Relaxed structures: PtS2

In PtS2, a fraction x of the S atoms was replaced by Se. Every composition used one cell of 12 atoms with 8 of these sites, and the atoms and the lattice relaxed.

PtS2 (P-3m1), relaxed in rev-vdW-DF2 (CP2K):
{"group": "P-3m1", "cell": {"a": 3.588, "c": 5.011}, "sites": [["Pt", "1a", 0, 0, 0], ["S", "2d", "1/3", "2/3", 0.2468]]}

Pt2SeS3 (P-3m1), relaxed in rVV10 (our DFT code):
{"group": "P-3m1", "cell": {"a": 7.333, "c": 5.129}, "sites": [["Pt", "1a", 0, 0, 0], ["Pt", "3e", 0, 0.5, 0], ["S", "6i", 0.1677, 0.3353, 0.7649], ["Se", "2d", "1/3", "2/3", 0.2816]]}

Pt2SeS3 (P-3m1), relaxed in rev-vdW-DF2 (CP2K):
{"group": "P-3m1", "cell": {"a": 7.255, "c": 5.133}, "sites": [["Pt", "1a", 0, 0, 0], ["Pt", "3e", 0, 0.5, 0], ["S", "6i", 0.1675, 0.3351, 0.2342], ["Se", "2d", "1/3", "2/3", 0.72]]}

PtSeS (P3m1), relaxed in rVV10 (our DFT code):
{"group": "P3m1", "cell": {"a": 3.726, "c": 5.074}, "sites": [["Pt", "1a", 0, 0, 0.9916], ["S", "1c", "2/3", "1/3", 0.7516], ["Se", "1b", "1/3", "2/3", 0.2568]]}

PtSeS (P3m1), relaxed in rev-vdW-DF2 (CP2K):
{"group": "P3m1", "cell": {"a": 3.687, "c": 5.071}, "sites": [["Pt", "1b", "1/3", "2/3", 0.0093], ["S", "1a", 0, 0, 0.247], ["Se", "1c", "2/3", "1/3", 0.7437]]}

Pt4Se7S (P3m1), relaxed in r2SCAN+D3(BJ) (our DFT code):
{"group": "P3m1", "cell": {"a": 7.407, "c": 5.249}, "sites": [["Pt", "1a", 0, 0, 0.0005], ["Pt", "3d", 0.0038, 0.5019, 0.9972], ["S", "1b", "1/3", "2/3", 0.7759], ["Se", "1c", "2/3", "1/3", 0.2355], ["Se", "3d", 0.1667, 0.3334, 0.2502], ["Se", "3d", 0.3318, 0.1659, 0.7486]]}

Pt4Se7S (P3m1), relaxed in rVV10 (our DFT code):
{"group": "P3m1", "cell": {"a": 7.599, "c": 5.154}, "sites": [["Pt", "1c", "2/3", "1/3", 0.9996], ["Pt", "3d", 0.1646, 0.3291, 0.003], ["S", "1a", 0, 0, 0.2307], ["Se", "1b", "1/3", "2/3", 0.7576], ["Se", "3d", 0.3337, 0.1669, 0.7407], ["Se", "3d", 0.5009, 0.0018, 0.2604]]}

Pt4Se7S (P3m1), relaxed in rev-vdW-DF2 (CP2K):
{"group": "P3m1", "cell": {"a": 7.519, "c": 5.166}, "sites": [["Pt", "1a", 0, 0, 0.9994], ["Pt", "3d", 0.0045, 0.5022, 0.0033], ["S", "1b", "1/3", "2/3", 0.2289], ["Se", "1c", "2/3", "1/3", 0.7589], ["Se", "3d", 0.1666, 0.3332, 0.7423], ["Se", "3d", 0.3316, 0.1658, 0.2586]]}

PtSe2 (P-3m1), relaxed in rev-vdW-DF2 (CP2K):
{"group": "P-3m1", "cell": {"a": 3.788, "c": 5.157}, "sites": [["Pt", "1a", 0, 0, 0], ["Se", "2d", "1/3", "2/3", 0.7459]]}
